Relaxed structures: CuGaS2

Biaxial strain was applied to CuGaS2 in the (110) plane. Positive strain is tensile. The atoms and the rest of the lattice relaxed, so that the only stress is the imposed one.

CuGaS2 (I-42d), relaxed in PBEsol (Quantum ESPRESSO):
{"group": "I-42d", "cell": {"a": 5.276, "c": 10.476}, "sites": [["Cu", "4a", 0, 0, 0], ["Ga", "4b", 0, 0, 0.5], ["S", "8d", 0.2454, 0.75, 0.125]]}

CuGaS2 (I-42d), relaxed in LDA (SIESTA):
{"group": "I-42d", "cell": {"a": 5.256, "c": 10.459}, "sites": [["Cu", "4a", 0, 0, 0], ["Ga", "4b", 0, 0, 0.5], ["S", "8d", 0.2447, 0.75, 0.125]]}

CuGaS2 (I-42d), -1.2% biaxial strain in the (110) plane, relaxed in HSE06 (VASP):
{"group": "Fdd2", "cell": {"a": 7.497, "b": 7.634, "c": 10.406}, "sites": [["Cu", "8a", 0, 0, 0.2489], ["Ga", "8a", 0, 0, 0.7494], ["S", "16b", 0.0021, 0.2527, 0.1259]]}

CuGaS2 (I-42d), -1.2% biaxial strain in the (110) plane, relaxed in PBEsol (Quantum ESPRESSO):
{"group": "Fdd2", "cell": {"a": 7.372, "b": 7.534, "c": 10.351}, "sites": [["Cu", "8a", 0, 0, 0.2486], ["Ga", "8a", 0, 0, 0.7491], ["S", "16b", 0.0025, 0.2522, 0.6261]]}

CuGaS2 (I-42d), -1.2% biaxial strain in the (110) plane, relaxed in r2SCAN (VASP):
{"group": "Fdd2", "cell": {"a": 7.433, "b": 7.593, "c": 10.383}, "sites": [["Cu", "8a", 0, 0, 0.2486], ["Ga", "8a", 0, 0, 0.7492], ["S", "16b", 0.0004, 0.2499, 0.6261]]}

CuGaS2 (I-42d), -1.2% biaxial strain in the (110) plane, relaxed in LDA (SIESTA):
{"group": "Fdd2", "cell": {"a": 7.344, "b": 7.506, "c": 10.334}, "sites": [["Cu", "8a", 0, 0, 0.2515], ["Ga", "8a", 0, 0, 0.7508], ["S", "16b", 0.0029, 0.2475, 0.3739]]}

CuGaS2 (I-42d), -2.4% biaxial strain in the (110) plane, relaxed in HSE06 (VASP):
{"group": "Fdd2", "cell": {"a": 7.406, "b": 7.712, "c": 10.279}, "sites": [["Cu", "8a", 0, 0, 0.2473], ["Ga", "8a", 0, 0, 0.7485], ["S", "16b", 0.0015, 0.2528, 0.1271]]}

CuGaS2 (I-42d), -2.4% biaxial strain in the (110) plane, relaxed in PBEsol (Quantum ESPRESSO):
{"group": "Fdd2", "cell": {"a": 7.282, "b": 7.61, "c": 10.225}, "sites": [["Cu", "8a", 0, 0, 0.2528], ["Ga", "8a", 0, 0, 0.752], ["S", "16b", 0.0027, 0.2478, 0.3726]]}

CuGaS2 (I-42d), -2.4% biaxial strain in the (110) plane, relaxed in r2SCAN (VASP):
{"group": "Fdd2", "cell": {"a": 7.343, "b": 7.666, "c": 10.257}, "sites": [["Cu", "8a", 0, 0, 0.2527], ["Ga", "8a", 0, 0, 0.7519], ["S", "16b", 0.0007, 0.2501, 0.3727]]}

CuGaS2 (I-42d), -2.4% biaxial strain in the (110) plane, relaxed in LDA (SIESTA):
{"group": "Fdd2", "cell": {"a": 7.255, "b": 7.583, "c": 10.208}, "sites": [["Cu", "8a", 0, 0, 0.2531], ["Ga", "8a", 0, 0, 0.7517], ["S", "16b", 0.0032, 0.2477, 0.3726]]}

CuGaS2 (I-42d), -3.6% biaxial strain in the (110) plane, relaxed in HSE06 (VASP):
{"group": "Fdd2", "cell": {"a": 7.315, "b": 7.791, "c": 10.153}, "sites": [["Cu", "8a", 0, 0, 0.2543], ["Ga", "8a", 0, 0, 0.7524], ["S", "16b", 0.001, 0.2471, 0.8716]]}

CuGaS2 (I-42d), -3.6% biaxial strain in the (110) plane, relaxed in PBEsol (Quantum ESPRESSO):
{"group": "Fdd2", "cell": {"a": 7.193, "b": 7.691, "c": 10.099}, "sites": [["Cu", "8a", 0, 0, 0.2543], ["Ga", "8a", 0, 0, 0.7532], ["S", "16b", 0.0028, 0.2479, 0.3712]]}

CuGaS2 (I-42d), -3.6% biaxial strain in the (110) plane, relaxed in r2SCAN (VASP):
{"group": "Fdd2", "cell": {"a": 7.253, "b": 7.744, "c": 10.131}, "sites": [["Cu", "8a", 0, 0, 0.2544], ["Ga", "8a", 0, 0, 0.7527], ["S", "16b", 0.0011, 0.2502, 0.3715]]}

CuGaS2 (I-42d), -3.6% biaxial strain in the (110) plane, relaxed in LDA (SIESTA):
{"group": "Fdd2", "cell": {"a": 7.166, "b": 7.664, "c": 10.083}, "sites": [["Cu", "8a", 0, 0, 0.2453], ["Ga", "8a", 0, 0, 0.7472], ["S", "16b", 0.0033, 0.2522, 0.6287]]}

CuGaS2 (I-42d), -3.6% biaxial strain in the (110) plane, other dimensions held, relaxed in HSE06 (VASP):
{"group": "Fdd2", "cell": {"a": 7.315, "b": 7.588, "c": 10.153}, "sites": [["Cu", "8a", 0, 0, 0.2528], ["Ga", "8a", 0, 0, 0.7514], ["S", "16b", 0.0006, 0.2483, 0.8729]]}

CuGaS2 (I-42d), -3.6% biaxial strain in the (110) plane, other dimensions held, relaxed in PBEsol (Quantum ESPRESSO):
{"group": "Fdd2", "cell": {"a": 7.193, "b": 7.461, "c": 10.099}, "sites": [["Cu", "8a", 0, 0, 0.2526], ["Ga", "8a", 0, 0, 0.7518], ["S", "16b", 0.0031, 0.2473, 0.3728]]}

CuGaS2 (I-42d), -3.6% biaxial strain in the (110) plane, other dimensions held, relaxed in r2SCAN (VASP):
{"group": "Fdd2", "cell": {"a": 7.253, "b": 7.524, "c": 10.131}, "sites": [["Cu", "8a", 0, 0, 0.2527], ["Ga", "8a", 0, 0, 0.7516], ["S", "16b", 0.0015, 0.2492, 0.3729]]}

CuGaS2 (I-42d), -3.6% biaxial strain in the (110) plane, other dimensions held, relaxed in LDA (SIESTA):
{"group": "Fdd2", "cell": {"a": 7.166, "b": 7.434, "c": 10.083}, "sites": [["Cu", "8a", 0, 0, 0.2472], ["Ga", "8a", 0, 0, 0.7485], ["S", "16b", 0.0035, 0.2528, 0.6272]]}
